Relaxed structures: Pb3SnSe3Te

Films of Pb3SnSe3Te with (110) faces were cut to different thicknesses. Each has the bulk's composition, and bare surfaces. Indices refer to the conventional cell of the ordered crystal (P4mm). The in-plane lattice was held at the bulk's, and all atoms relaxed.

Pb3SnSe3Te (P4mm), relaxed in r2SCAN:
{"group": "P4mm", "cell": {"a": 4.398, "c": 12.641}, "sites": [["Pb", "1a", 0, 0, 0.37], ["Pb", "1a", 0, 0, 0.8848], ["Pb", "1b", 0.5, 0.5, 0.1344], ["Se", "1a", 0, 0, 0.1199], ["Se", "1b", 0.5, 0.5, 0.3636], ["Se", "1b", 0.5, 0.5, 0.8644], ["Sn", "1b", 0.5, 0.5, 0.6418], ["Te", "1a", 0, 0, 0.6211]]}

Pb3SnSe3Te (P4mm), relaxed in PBEsol:
{"group": "P4mm", "cell": {"a": 4.341, "c": 12.388}, "sites": [["Pb", "1a", 0, 0, 0.3684], ["Pb", "1a", 0, 0, 0.8825], ["Pb", "1b", 0.5, 0.5, 0.1316], ["Se", "1a", 0, 0, 0.1225], ["Se", "1b", 0.5, 0.5, 0.3704], ["Se", "1b", 0.5, 0.5, 0.867], ["Sn", "1b", 0.5, 0.5, 0.6349], ["Te", "1a", 0, 0, 0.6227]]}

The (110) surface of Pb3SnSe3Te (P4mm), 6.3 Å film, relaxed in r2SCAN:
16
Lattice="12.6361 0 0 0 6.2189 0 0 0 16.1439" pbc="T T F"
Te 4.798 5.442 6.538
Pb 10.934 2.332 6.631
Pb 1.453 5.442 6.642
Se 1.707 2.332 6.723
Sn 4.539 2.332 6.725
Se 8.019 2.332 6.706
Pb 7.958 5.442 6.659
Se 11.136 5.442 6.734
Se 11.136 2.332 9.41
Se 1.707 5.442 9.421
Sn 4.539 5.442 9.419
Se 8.019 5.442 9.438
Pb 1.453 2.332 9.502
Pb 7.958 2.332 9.485
Pb 10.934 5.442 9.513
Te 4.798 2.332 9.606

The (110) surface of Pb3SnSe3Te (P4mm), 6.3 Å film, relaxed in PBEsol:
16
Lattice="12.3884 0 0 0 6.1393 0 0 0 16.1439" pbc="T T F"
Te 4.672 5.372 6.446
Se 1.639 2.302 6.666
Se 7.767 2.302 6.661
Pb 10.77 2.302 6.677
Pb 1.459 5.372 6.703
Pb 7.818 5.372 6.707
Se 10.871 5.372 6.69
Sn 4.558 2.302 6.806
Sn 4.558 5.372 9.338
Pb 1.459 2.302 9.441
Pb 7.818 2.302 9.437
Se 10.871 2.302 9.454
Se 1.639 5.372 9.477
Se 7.767 5.372 9.483
Pb 10.77 5.372 9.466
Te 4.672 2.302 9.698

The (110) surface of Pb3SnSe3Te (P4mm), 9.4 Å film, relaxed in r2SCAN:
24
Lattice="12.6361 0 0 0 6.2189 0 0 0 19.2879" pbc="T T F"
Te 4.833 5.442 6.539
Se 1.739 2.332 6.635
Sn 4.435 2.332 6.616
Se 8.105 2.332 6.642
Se 11.184 5.442 6.646
Pb 10.888 2.332 6.681
Pb 1.385 5.442 6.707
Pb 7.88 5.442 6.705
Pb 1.516 2.332 9.644
Te 4.804 2.332 9.644
Pb 7.971 2.332 9.644
Se 11.14 2.332 9.644
Se 1.681 5.442 9.644
Sn 4.663 5.442 9.644
Se 7.957 5.442 9.644
Pb 11 5.442 9.644
Se 8.105 2.332 12.646
Pb 10.888 2.332 12.607
Pb 1.385 5.442 12.581
Pb 7.88 5.442 12.583
Se 11.184 5.442 12.642
Se 1.739 2.332 12.652
Sn 4.435 2.332 12.672
Te 4.833 5.442 12.749

The (110) surface of Pb3SnSe3Te (P4mm), 9.4 Å film, relaxed in PBEsol:
24
Lattice="12.3884 0 0 0 6.1393 0 0 0 19.2879" pbc="T T F"
Sn 4.391 2.302 6.649
Te 4.714 5.372 6.567
Se 1.662 2.302 6.657
Se 7.872 2.302 6.665
Pb 10.685 2.302 6.714
Pb 1.404 5.372 6.739
Pb 7.785 5.372 6.731
Se 10.917 5.372 6.666
Pb 1.5 2.302 9.644
Te 4.707 2.302 9.644
Pb 7.829 2.302 9.644
Se 10.907 2.302 9.644
Se 1.631 5.372 9.644
Sn 4.645 5.372 9.644
Se 7.758 5.372 9.644
Pb 10.824 5.372 9.644
Pb 1.404 5.372 12.549
Se 1.662 2.302 12.631
Sn 4.391 2.302 12.639
Se 7.872 2.302 12.623
Pb 10.685 2.302 12.574
Pb 7.785 5.372 12.557
Se 10.917 5.372 12.622
Te 4.714 5.372 12.721

The (110) surface of Pb3SnSe3Te (P4mm), 12.6 Å film, relaxed in r2SCAN:
32
Lattice="12.6361 0 0 0 6.2189 0 0 0 22.4318" pbc="T T F"
Te 4.794 5.442 6.434
Sn 4.49 2.332 6.647
Se 1.707 2.332 6.68
Se 8.042 2.332 6.671
Pb 10.914 2.332 6.657
Pb 1.435 5.442 6.666
Pb 7.941 5.442 6.675
Se 11.134 5.442 6.686
Sn 4.588 5.442 9.388
Pb 1.483 2.332 9.538
Pb 7.951 2.332 9.518
Se 11.135 2.332 9.495
Se 1.721 5.442 9.493
Se 8.004 5.442 9.503
Pb 10.958 5.442 9.536
Te 4.794 2.332 9.573
Se 1.721 2.332 12.939
Se 8.004 2.332 12.928
Pb 10.958 2.332 12.896
Pb 1.483 5.442 12.893
Te 4.794 5.442 12.858
Pb 7.951 5.442 12.913
Se 11.135 5.442 12.937
Sn 4.588 2.332 13.044
Se 11.134 2.332 15.745
Pb 1.435 2.332 15.766
Pb 7.941 2.332 15.757
Se 1.707 5.442 15.752
Sn 4.49 5.442 15.785
Se 8.042 5.442 15.761
Pb 10.914 5.442 15.774
Te 4.794 2.332 15.998

The (110) surface of Pb3SnSe3Te (P4mm), 12.6 Å film, relaxed in PBEsol:
32
Lattice="12.3884 0 0 0 6.1393 0 0 0 22.4318" pbc="T T F"
Te 4.672 5.372 6.448
Se 1.654 2.302 6.715
Se 7.807 2.302 6.71
Se 10.873 5.372 6.725
Sn 4.478 2.302 6.772
Pb 10.723 2.302 6.757
Pb 1.445 5.372 6.777
Pb 7.808 5.372 6.774
Sn 4.596 5.372 9.431
Pb 1.478 2.302 9.582
Pb 7.815 2.302 9.569
Se 10.885 2.302 9.596
Se 1.641 5.372 9.603
Se 7.754 5.372 9.604
Pb 10.793 5.372 9.584
Te 4.685 2.302 9.708
Te 4.685 5.372 12.724
Se 1.641 2.302 12.829
Se 7.754 2.302 12.828
Pb 10.793 2.302 12.848
Pb 1.478 5.372 12.85
Se 10.885 5.372 12.836
Pb 7.815 5.372 12.863
Sn 4.596 2.302 13.001
Pb 1.445 2.302 15.654
Pb 7.808 2.302 15.658
Se 10.873 2.302 15.707
Se 1.654 5.372 15.716
Sn 4.478 5.372 15.66
Se 7.807 5.372 15.722
Pb 10.723 5.372 15.675
Te 4.672 2.302 15.984

The (110) surface of Pb3SnSe3Te (P4mm), 15.7 Å film, relaxed in r2SCAN:
40
Lattice="12.6361 0 0 0 6.2189 0 0 0 25.5757" pbc="T T F"
Te 4.802 5.442 6.516
Sn 4.443 2.332 6.621
Se 1.703 2.332 6.691
Se 8.072 2.332 6.705
Pb 10.898 2.332 6.732
Se 11.144 5.442 6.718
Pb 1.404 5.442 6.753
Pb 7.913 5.442 6.759
Sn 4.622 5.442 9.532
Pb 1.498 2.332 9.622
Te 4.795 2.332 9.585
Pb 7.961 2.332 9.622
Se 11.131 2.332 9.634
Se 1.692 5.442 9.634
Se 7.97 5.442 9.642
Pb 10.978 5.442 9.637
Se 1.761 2.332 12.788
Sn 4.504 2.332 12.788
Se 8.099 2.332 12.788
Pb 10.929 2.332 12.788
Pb 1.452 5.442 12.788
Te 4.827 5.442 12.788
Pb 7.916 5.442 12.788
Se 11.184 5.442 12.788
Se 11.131 2.332 15.942
Se 1.692 5.442 15.941
Se 7.97 5.442 15.934
Pb 10.978 5.442 15.939
Pb 1.498 2.332 15.953
Te 4.795 2.332 15.991
Pb 7.961 2.332 15.954
Sn 4.622 5.442 16.044
Pb 10.898 2.332 18.844
Pb 1.404 5.442 18.822
Pb 7.913 5.442 18.816
Se 1.703 2.332 18.884
Se 8.072 2.332 18.871
Se 11.144 5.442 18.857
Sn 4.443 2.332 18.955
Te 4.802 5.442 19.06

The (110) surface of Pb3SnSe3Te (P4mm), 15.7 Å film, relaxed in PBEsol:
40
Lattice="12.3884 0 0 0 6.1393 0 0 0 25.5757" pbc="T T F"
Te 4.688 5.372 6.571
Sn 4.412 2.302 6.711
Se 1.643 2.302 6.751
Se 7.844 2.302 6.761
Pb 10.698 2.302 6.812
Pb 1.421 5.372 6.842
Pb 7.801 5.372 6.835
Se 10.886 5.372 6.777
Sn 4.619 5.372 9.586
Pb 1.482 2.302 9.675
Te 4.697 2.302 9.656
Pb 7.821 2.302 9.675
Se 10.894 2.302 9.698
Se 1.63 5.372 9.704
Se 7.748 5.372 9.703
Pb 10.806 5.372 9.686
Se 1.666 2.302 12.788
Sn 4.458 2.302 12.788
Se 7.843 2.302 12.788
Pb 10.72 2.302 12.788
Pb 1.453 5.372 12.788
Te 4.717 5.372 12.788
Pb 7.809 5.372 12.788
Se 10.919 5.372 12.788
Pb 1.482 2.302 15.9
Te 4.697 2.302 15.919
Pb 7.821 2.302 15.901
Se 10.894 2.302 15.878
Se 1.63 5.372 15.872
Se 7.748 5.372 15.872
Pb 10.806 5.372 15.89
Sn 4.619 5.372 15.99
Pb 1.421 5.372 18.733
Pb 7.801 5.372 18.741
Se 1.643 2.302 18.825
Se 7.844 2.302 18.815
Pb 10.698 2.302 18.763
Se 10.886 5.372 18.799
Sn 4.412 2.302 18.865
Te 4.688 5.372 19.005
